Mg3MoAs4 (Pmn21)

Mg3MoAs4 was built from Mg3MoN4 (Pmn21) by replacing N by As.

Our DFT code relaxed the cell in HSE06, with our DFT code's soft PAW datasets, plane waves to 420 eV, Gaussian smearing of 0.02 eV, and energies, forces and stresses corrected to twice the k-points along each axis by r2SCAN's change. A copy was also relaxed with r2SCAN (our DFT code) and the hybrid HISS+SOC (our DFT code).

Computing times, on virtual CPUs of a shared AMD EPYC server
Method | k-points | One run
HSE06 (our DFT code) | 3×3×4 | 93 s on 4 CPUs
r2SCAN (our DFT code) | 4×4×5 | 1.8 min on 2 CPUs
TASK (VASP) | 4×4×5 | not given
mBJ (VASP) | 4×4×5 | not given
HISS+SOC (our DFT code) | 2×2×3 | 3.4 min on 12 CPUs
PBEsol+DMFT (w2dynamics) | 6×6×4 | not given
One run is the wall time to compute the 16-atom cell from scratch, at fixed geometry with those k-points, plus any analysis of its bands, orbitals and charges, which differs between methods. Semilocal runs correct the energies, forces and stresses of HSE06 (our DFT code) and HISS+SOC (our DFT code) for a coarse k-mesh, and a single run's time leaves them out. DMFT's k-points and times are for primitive cells, which can have fewer atoms, and one run covers its bands and all the iterations of its loop.

HISS is a doubly range-separated hybrid on PBE, with exact exchange only at middle range.

The crystal is orthorhombic, Pmn21 (No. 31), with a = 8.392 Å, b = 7.299 Å, c = 6.807 Å. Its sites are As 2a (0, 0.870, 0.394), 2a (0, 0.182, 0.852), 4b (0.236, 0.328, 0.401); Mg 2a (0, 0.851, 0.002), 4b (0.254, 0.326, 0.013); Mo 2a (0, 0.175, 0.506). Mg has 4 As at 2.62 to 2.67 Å; Mo has 4 As at 2.35 to 2.38 Å.

Band gap (eV): HSE06 gives 0.97, r2SCAN gives 0.69, HISS+SOC gives 1.17
Formation energy (eV/atom): HSE06 gives −0.246, r2SCAN gives −0.325
Volume per atom (Å³): HSE06 gives 26.06, r2SCAN gives 26.05, HISS+SOC gives 25.89
Harmonic-mean electron mass (m_e): r2SCAN gives 0.983
Harmonic-mean hole mass (m_e): r2SCAN gives 0.66

In HSE06 the gap is indirect. Local-orbital vdW-DF2 in the program SIESTA disagrees on the volume per atom, giving 28.35 Å³. The machine-learned potential PET-OMAD-S disagrees on the formation energy, giving −0.112 eV/atom. Dynamical mean-field theory (PBEsol+DMFT in w2dynamics; U = 3.7 eV and J = 0.53 eV on Mo d; a static U of 2 eV on As p) describes the paramagnet at 600 K. Such results depend on U and J, and a gap is typically 0.6 eV off. The paramagnet is an insulator, whose states are 4% Mo d just below the gap and 52% just above. It has a gap of about 0.6 eV and no large unscreened d moment.

At 0 K, HSE06 finds no imaginary vibration at the zone centre, though the machine-learned potential PET-OMAD-S finds a vibration that is very soft or unstable.